Relaxed structures: PtHg4

In PtHg4, every Hg atom was replaced by Li, Ag or Tl. Each began in the structure of PtHg4, and the atoms and the lattice relaxed within its symmetry.

PtHg4 (Im-3m), relaxed in r2SCAN (VASP):
{"group": "Im-3m", "cell": {"a": 6.303}, "sites": [["Hg", "8c", 0.25, 0.25, 0.25], ["Pt", "2a", 0, 0, 0]]}

PtHg4 (Im-3m), relaxed in PBEsol (Quantum ESPRESSO):
{"group": "Im-3m", "cell": {"a": 6.224}, "sites": [["Hg", "8c", 0.25, 0.25, 0.25], ["Pt", "2a", 0, 0, 0]]}

PtLi4 (Im-3m), unstable to distortion according to a learned potential, relaxed in PBEsol (Quantum ESPRESSO):
{"group": "Im-3m", "cell": {"a": 5.771}, "sites": [["Li", "8c", 0.25, 0.25, 0.25], ["Pt", "2a", 0, 0, 0]]}

PtLi4 (Im-3m), unstable to distortion according to a learned potential, relaxed in PBE (CP2K):
{"group": "Im-3m", "cell": {"a": 5.821}, "sites": [["Li", "8c", 0.25, 0.25, 0.25], ["Pt", "2a", 0, 0, 0]]}

PtAg4 (Im-3m), unstable to distortion according to a learned potential, relaxed in PBEsol (Quantum ESPRESSO):
{"group": "Im-3m", "cell": {"a": 5.985}, "sites": [["Ag", "8c", 0.25, 0.25, 0.25], ["Pt", "2a", 0, 0, 0]]}

PtAg4 (Im-3m), unstable to distortion according to a learned potential, relaxed in PBE (CP2K):
{"group": "Im-3m", "cell": {"a": 6.131}, "sites": [["Ag", "8c", 0.25, 0.25, 0.25], ["Pt", "2a", 0, 0, 0]]}

PtTl4 (Im-3m), unstable to distortion according to a learned potential, relaxed in r2SCAN (VASP):
{"group": "Im-3m", "cell": {"a": 6.632}, "sites": [["Pt", "2a", 0, 0, 0], ["Tl", "8c", 0.25, 0.25, 0.25]]}

PtTl4 (Im-3m), unstable to distortion according to a learned potential, relaxed in PBEsol (Quantum ESPRESSO):
{"group": "Im-3m", "cell": {"a": 6.549}, "sites": [["Pt", "2a", 0, 0, 0], ["Tl", "8c", 0.25, 0.25, 0.25]]}

PtTl4 (Im-3m), unstable to distortion according to a learned potential, relaxed in PBE (CP2K):
{"group": "Im-3m", "cell": {"a": 6.756}, "sites": [["Pt", "2a", 0, 0, 0], ["Tl", "8c", 0.25, 0.25, 0.25]]}

PtAg4 (Im-3m), held on the lattice of PtHg4, relaxed in r2SCAN (VASP):
{"group": "Im-3m", "cell": {"a": 6.303}, "sites": [["Ag", "8c", 0.25, 0.25, 0.25], ["Pt", "2a", 0, 0, 0]]}

PtAg4 (Im-3m), held on the lattice of PtHg4, relaxed in PBEsol (Quantum ESPRESSO):
{"group": "Im-3m", "cell": {"a": 6.224}, "sites": [["Ag", "8c", 0.25, 0.25, 0.25], ["Pt", "2a", 0, 0, 0]]}

PtAg4 (Im-3m), held on the lattice of PtHg4, relaxed in PBE (CP2K):
{"group": "Im-3m", "cell": {"a": 6.383}, "sites": [["Ag", "8c", 0.25, 0.25, 0.25], ["Pt", "2a", 0, 0, 0]]}
